Relaxed structures: VO2

Biaxial strain was applied to VO2 in the (001) plane. Positive strain is tensile. The atoms and the rest of the lattice relaxed, so that the only stress is the imposed one.

VO2 (Pnma), spin-polarized, relaxed in optPBE-vdW (VASP):
{"group": "Pnma", "cell": {"a": 9.346, "b": 2.862, "c": 4.839}, "sites": [["O", "4c", 0.0196, 0.75, 0.2159], ["O", "4c", 0.234, 0.75, 0.8863], ["V", "4c", 0.1365, 0.25, 0.0977]]}

VO2 (Pnma), -2% biaxial strain in the (001) plane, spin-polarized, relaxed in r2SCAN (our DFT code):
{"group": "Pnma", "cell": {"a": 9.095, "b": 2.778, "c": 4.892}, "sites": [["O", "4c", 0.0133, 0.75, 0.2139], ["O", "4c", 0.2383, 0.75, 0.9037], ["V", "4c", 0.1372, 0.25, 0.1101]]}

VO2 (Pnma), -2% biaxial strain in the (001) plane, spin-polarized, relaxed in PBEsol (our DFT code):
{"group": "Pnma", "cell": {"a": 9.074, "b": 2.755, "c": 4.897}, "sites": [["O", "4c", 0.0137, 0.75, 0.2134], ["O", "4c", 0.2379, 0.75, 0.8948], ["V", "4c", 0.1373, 0.25, 0.1006]]}

VO2 (Pnma), -2% biaxial strain in the (001) plane, spin-polarized, relaxed in optPBE-vdW (VASP):
{"group": "Pnma", "cell": {"a": 9.153, "b": 2.804, "c": 4.933}, "sites": [["O", "4c", 0.0119, 0.75, 0.2159], ["O", "4c", 0.2398, 0.75, 0.9079], ["V", "4c", 0.1368, 0.25, 0.1117]]}

VO2 (Pnma), -2% biaxial strain in the (001) plane, spin-polarized, relaxed in HSE06 (our DFT code):
{"group": "Pnma", "cell": {"a": 9.187, "b": 2.791, "c": 4.918}, "sites": [["O", "4c", 0.0241, 0.75, 0.2051], ["O", "4c", 0.2362, 0.75, 0.8743], ["V", "4c", 0.1381, 0.25, 0.0752]]}

VO2 (Pnma), -2% biaxial strain in the (001) plane, spin-polarized, relaxed in HISS (our DFT code):
{"group": "Pnma", "cell": {"a": 9.176, "b": 2.792, "c": 4.89}, "sites": [["O", "4c", 0.0261, 0.75, 0.2021], ["O", "4c", 0.236, 0.75, 0.8677], ["V", "4c", 0.1382, 0.25, 0.065]]}

VO2 (Pnma), -1% biaxial strain in the (001) plane, spin-polarized, relaxed in r2SCAN (our DFT code):
{"group": "Pnma", "cell": {"a": 9.188, "b": 2.807, "c": 4.848}, "sites": [["O", "4c", 0.0172, 0.75, 0.2139], ["O", "4c", 0.2356, 0.75, 0.8932], ["V", "4c", 0.137, 0.25, 0.1028]]}

VO2 (Pnma), -1% biaxial strain in the (001) plane, spin-polarized, relaxed in PBEsol (our DFT code):
{"group": "Pnma", "cell": {"a": 9.166, "b": 2.783, "c": 4.85}, "sites": [["O", "4c", 0.0178, 0.75, 0.2133], ["O", "4c", 0.2348, 0.75, 0.8833], ["V", "4c", 0.1372, 0.25, 0.0929]]}

VO2 (Pnma), -1% biaxial strain in the (001) plane, spin-polarized, relaxed in optPBE-vdW (VASP):
{"group": "Pnma", "cell": {"a": 9.247, "b": 2.833, "c": 4.886}, "sites": [["O", "4c", 0.0155, 0.75, 0.2161], ["O", "4c", 0.2371, 0.75, 0.8981], ["V", "4c", 0.1365, 0.25, 0.1054]]}

VO2 (Pnma), -1% biaxial strain in the (001) plane, spin-polarized, relaxed in HSE06 (our DFT code):
{"group": "Pnma", "cell": {"a": 9.281, "b": 2.819, "c": 4.874}, "sites": [["O", "4c", 0.0286, 0.75, 0.2031], ["O", "4c", 0.2325, 0.75, 0.8582], ["V", "4c", 0.1381, 0.25, 0.064]]}

VO2 (Pnma), -1% biaxial strain in the (001) plane, spin-polarized, relaxed in HISS (our DFT code):
{"group": "Pnma", "cell": {"a": 9.27, "b": 2.821, "c": 4.845}, "sites": [["O", "4c", 0.0309, 0.75, 0.1996], ["O", "4c", 0.2318, 0.75, 0.8494], ["V", "4c", 0.1381, 0.25, 0.0523]]}

VO2 (Pnma), +1% biaxial strain in the (001) plane, spin-polarized, relaxed in r2SCAN (our DFT code):
{"group": "Pnma", "cell": {"a": 9.374, "b": 2.863, "c": 4.768}, "sites": [["O", "4c", 0.0268, 0.75, 0.2108], ["O", "4c", 0.23, 0.75, 0.867], ["V", "4c", 0.1372, 0.25, 0.0829]]}

VO2 (Pnma), +1% biaxial strain in the (001) plane, spin-polarized, relaxed in PBEsol (our DFT code):
{"group": "Pnma", "cell": {"a": 9.351, "b": 2.839, "c": 4.755}, "sites": [["O", "4c", 0.0265, 0.75, 0.2113], ["O", "4c", 0.2282, 0.75, 0.8557], ["V", "4c", 0.1371, 0.25, 0.0745]]}

VO2 (Pnma), +1% biaxial strain in the (001) plane, spin-polarized, relaxed in optPBE-vdW (VASP):
{"group": "Pnma", "cell": {"a": 9.434, "b": 2.89, "c": 4.798}, "sites": [["O", "4c", 0.0236, 0.75, 0.2149], ["O", "4c", 0.2311, 0.75, 0.8738], ["V", "4c", 0.1365, 0.25, 0.0894]]}

VO2 (Pnma), +1% biaxial strain in the (001) plane, spin-polarized, relaxed in HSE06 (our DFT code):
{"group": "Pnma", "cell": {"a": 9.468, "b": 2.876, "c": 4.768}, "sites": [["O", "4c", 0.0372, 0.75, 0.1978], ["O", "4c", 0.2256, 0.75, 0.8241], ["V", "4c", 0.1377, 0.25, 0.0402]]}

VO2 (Pnma), +1% biaxial strain in the (001) plane, spin-polarized, relaxed in HISS (our DFT code):
{"group": "Pnma", "cell": {"a": 9.457, "b": 2.877, "c": 4.728}, "sites": [["O", "4c", 0.0397, 0.75, 0.1937], ["O", "4c", 0.2241, 0.75, 0.8127], ["V", "4c", 0.1374, 0.25, 0.0266]]}

VO2 (Pnma), +2% biaxial strain in the (001) plane, spin-polarized, relaxed in r2SCAN (our DFT code):
{"group": "Pnma", "cell": {"a": 9.467, "b": 2.892, "c": 4.721}, "sites": [["O", "4c", 0.0316, 0.75, 0.2084], ["O", "4c", 0.2269, 0.75, 0.8509], ["V", "4c", 0.1373, 0.25, 0.0712]]}

VO2 (Pnma), +2% biaxial strain in the (001) plane, spin-polarized, relaxed in PBEsol (our DFT code):
{"group": "Pnma", "cell": {"a": 9.444, "b": 2.867, "c": 4.702}, "sites": [["O", "4c", 0.0308, 0.75, 0.2094], ["O", "4c", 0.2252, 0.75, 0.8415], ["V", "4c", 0.1371, 0.25, 0.0654]]}

VO2 (Pnma), +2% biaxial strain in the (001) plane, spin-polarized, relaxed in optPBE-vdW (VASP):
{"group": "Pnma", "cell": {"a": 9.527, "b": 2.919, "c": 4.749}, "sites": [["O", "4c", 0.028, 0.75, 0.2133], ["O", "4c", 0.228, 0.75, 0.8596], ["V", "4c", 0.1366, 0.25, 0.081]]}

VO2 (Pnma), +2% biaxial strain in the (001) plane, spin-polarized, relaxed in HSE06 (our DFT code):
{"group": "Pnma", "cell": {"a": 9.562, "b": 2.905, "c": 4.709}, "sites": [["O", "4c", 0.0403, 0.75, 0.1954], ["O", "4c", 0.2233, 0.75, 0.8112], ["V", "4c", 0.1373, 0.25, 0.0312]]}

VO2 (Pnma), +2% biaxial strain in the (001) plane, spin-polarized, relaxed in HISS (our DFT code):
{"group": "Pnma", "cell": {"a": 9.551, "b": 2.906, "c": 4.665}, "sites": [["O", "4c", 0.0418, 0.75, 0.1923], ["O", "4c", 0.2225, 0.75, 0.8037], ["V", "4c", 0.1369, 0.25, 0.0207]]}

VO2 (Pnma), +2% biaxial strain in the (001) plane, other dimensions held, spin-polarized, relaxed in r2SCAN (our DFT code):
{"group": "Pnma", "cell": {"a": 9.467, "b": 2.892, "c": 4.808}, "sites": [["O", "4c", 0.0331, 0.75, 0.202], ["O", "4c", 0.2274, 0.75, 0.8472], ["V", "4c", 0.1387, 0.25, 0.0671]]}

VO2 (Pnma), +2% biaxial strain in the (001) plane, other dimensions held, spin-polarized, relaxed in PBEsol (our DFT code):
{"group": "Pnma", "cell": {"a": 9.444, "b": 2.867, "c": 4.803}, "sites": [["O", "4c", 0.0322, 0.75, 0.2022], ["O", "4c", 0.226, 0.75, 0.84], ["V", "4c", 0.1388, 0.25, 0.0629]]}

VO2 (Pnma), +2% biaxial strain in the (001) plane, other dimensions held, spin-polarized, relaxed in optPBE-vdW (VASP):
{"group": "Pnma", "cell": {"a": 9.527, "b": 2.919, "c": 4.839}, "sites": [["O", "4c", 0.0294, 0.75, 0.2074], ["O", "4c", 0.2288, 0.75, 0.8578], ["V", "4c", 0.138, 0.25, 0.0783]]}

VO2 (Pnma), +2% biaxial strain in the (001) plane, other dimensions held, spin-polarized, relaxed in HSE06 (our DFT code):
{"group": "Pnma", "cell": {"a": 9.562, "b": 2.905, "c": 4.824}, "sites": [["O", "4c", 0.0409, 0.75, 0.1882], ["O", "4c", 0.2246, 0.75, 0.8119], ["V", "4c", 0.1386, 0.25, 0.0291]]}

VO2 (Pnma), +2% biaxial strain in the (001) plane, other dimensions held, spin-polarized, relaxed in HISS (our DFT code):
{"group": "Pnma", "cell": {"a": 9.551, "b": 2.906, "c": 4.791}, "sites": [["O", "4c", 0.042, 0.75, 0.1851], ["O", "4c", 0.2242, 0.75, 0.8065], ["V", "4c", 0.1381, 0.25, 0.0202]]}
